Relaxed structures: Hg3ZrSe2Cl6

The amount of Ga in Hg3ZrSe2Cl6 was varied, by putting it in place of one Hg atom (site 1 of 2) in cells of 48 and 24 atoms. In each cell the atoms and the lattice relaxed.

Hg3ZrSe2Cl6 (P21/c), relaxed in r2SCAN+D3(BJ):
{"group": "P2_1/c", "cell": {"a": 6.566, "b": 7.542, "c": 13.179, "beta": 92.14}, "sites": [["Cl", "4e", 0.1808, 0.648, 0.9413], ["Cl", "4e", 0.35, 0.0546, 0.6665], ["Cl", "4e", 0.3628, 0.2166, 0.9322], ["Hg", "2a", 0, 0, 0], ["Hg", "4e", 0.0046, 0.2011, 0.263], ["Se", "4e", 0.1867, 0.5382, 0.6697], ["Zr", "2d", 0.5, 0, 0.5]]}

Ga substituting for Hg (site 1 of 2) in Hg3ZrSe2Cl6 (P21/c), 8.33% Ga, spin-polarized, relaxed in rVV10:
48
Lattice="6.5395 7.5293 -0.0796 6.5186 -7.5117 -0.1028 -6.0806 -0.0277 -13.4117" pbc="T T T"
Zr -2.815 -3.756 -13.458
Cl -0.746 -5.011 -12.771
Cl 4.609 -1.573 -12.814
Cl -0.687 2.655 -12.748
Cl -1.897 -1.655 -12.477
Cl 2.741 -4.186 -11.318
Se 1.711 -0.304 -11.268
Cl 2.72 3.271 -11.32
Se 1.753 7.22 -11.093
Hg 0.398 -2.3 -10.326
Hg 0.386 5.235 -10.282
Hg 0.361 1.451 -9.968
Hg 6.899 1.466 -9.972
Se -0.981 3.44 -9.062
Se 5.564 3.483 -9.124
Cl 4.508 -0.476 -9.047
Cl -2.001 -0.499 -8.916
Cl 2.681 -5.341 -7.702
Cl 2.695 2.181 -7.729
Cl 1.376 -1.062 -7.585
Cl 7.889 -1.068 -7.613
Hg 0.212 -3.748 -6.76
Zr 3.491 -0.003 -6.808
Hg 0.212 3.727 -6.783
Zr 3.495 7.505 -6.782
Cl 5.612 1.06 -6.052
Cl -0.907 1.022 -5.976
Cl 4.29 -2.195 -5.908
Cl 4.282 5.312 -5.868
Cl 8.999 0.473 -4.653
Se 7.929 -3.508 -4.608
Cl 2.476 0.46 -4.581
Se 1.4 -3.451 -4.476
Hg 6.641 -1.486 -3.704
Hg 0.021 -1.479 -3.586
Hg 6.524 -5.255 -3.364
Hg 6.612 2.277 -3.302
Se 5.232 -7.224 -2.4
Se 5.311 0.265 -2.381
Cl 4.248 -3.234 -2.274
Cl 4.211 4.085 -2.342
Cl 8.864 1.716 -1.112
Cl 7.656 -2.739 -0.916
Cl 2.373 1.496 -0.85
Cl 7.728 5.078 -0.796
Hg 6.552 -0.021 -0.122
Zr 3.283 3.778 -0.052
Ga 0.192 0.11 -0.031
